Relaxed structures: GeSi4C

A uniaxial stress strained GeSi4C along [010]. Positive strain is tensile. Indices refer to the conventional cell of the ordered crystal (Imm2). The atoms and the rest of the lattice relaxed, so that the only stress is the imposed one.

GeSi4C (Imm2), +0.8% uniaxial strain along [010], relaxed in r2SCAN (VASP):
{"group": "Imm2", "cell": {"a": 3.63, "b": 10.981, "c": 5.121}, "sites": [["C", "2a", 0, 0, 0.2666], ["Ge", "2b", 0, 0.5, 0.5484], ["Si", "4d", 0, 0.1444, 0.4708], ["Si", "4d", 0, 0.3321, 0.2467]]}

GeSi4C (Imm2), +0.8% uniaxial strain along [010], relaxed in PBEsol (GPAW):
{"group": "Imm2", "cell": {"a": 3.62, "b": 10.99, "c": 5.119}, "sites": [["C", "2a", 0, 0, 0.2649], ["Ge", "2b", 0, 0.5, 0.5501], ["Si", "4d", 0, 0.1439, 0.4699], ["Si", "4d", 0, 0.332, 0.2476]]}

GeSi4C (Imm2), +1.6% uniaxial strain along [010], relaxed in r2SCAN (VASP):
{"group": "Imm2", "cell": {"a": 3.63, "b": 11.068, "c": 5.104}, "sites": [["C", "2a", 0, 0, 0.7328], ["Ge", "2b", 0, 0.5, 0.4522], ["Si", "4d", 0, 0.1442, 0.5295], ["Si", "4d", 0, 0.3318, 0.7529]]}

GeSi4C (Imm2), +1.6% uniaxial strain along [010], relaxed in PBEsol (GPAW):
{"group": "Imm2", "cell": {"a": 3.619, "b": 11.078, "c": 5.1}, "sites": [["C", "2a", 0, 0, 0.2654], ["Ge", "2b", 0, 0.5, 0.5493], ["Si", "4d", 0, 0.1437, 0.4695], ["Si", "4d", 0, 0.3316, 0.2481]]}

GeSi4C (Imm2), +2.4% uniaxial strain along [010], relaxed in r2SCAN (VASP):
{"group": "Imm2", "cell": {"a": 3.63, "b": 11.156, "c": 5.087}, "sites": [["C", "2a", 0, 0, 0.7323], ["Ge", "2b", 0, 0.5, 0.4529], ["Si", "4d", 0, 0.144, 0.5299], ["Si", "4d", 0, 0.3316, 0.7525]]}

GeSi4C (Imm2), +2.4% uniaxial strain along [010], relaxed in PBEsol (GPAW):
{"group": "Imm2", "cell": {"a": 3.618, "b": 11.165, "c": 5.08}, "sites": [["C", "2a", 0, 0, 0.734], ["Ge", "2b", 0, 0.5, 0.4514], ["Si", "4d", 0, 0.1435, 0.5309], ["Si", "4d", 0, 0.3312, 0.7514]]}

GeSi4C (Imm2), +2.4% uniaxial strain along [010], other dimensions held, relaxed in r2SCAN (VASP):
{"group": "Imm2", "cell": {"a": 3.63, "b": 11.156, "c": 5.138}, "sites": [["C", "2a", 0, 0, 0.2682], ["Ge", "2b", 0, 0.5, 0.5474], ["Si", "4d", 0, 0.1442, 0.4701], ["Si", "4d", 0, 0.3318, 0.2471]]}

GeSi4C (Imm2), +2.4% uniaxial strain along [010], other dimensions held, relaxed in PBEsol (GPAW):
{"group": "Imm2", "cell": {"a": 3.622, "b": 11.165, "c": 5.137}, "sites": [["C", "2a", 0, 0, 0.7334], ["Ge", "2b", 0, 0.5, 0.4511], ["Si", "4d", 0, 0.1437, 0.5308], ["Si", "4d", 0, 0.3316, 0.7519]]}
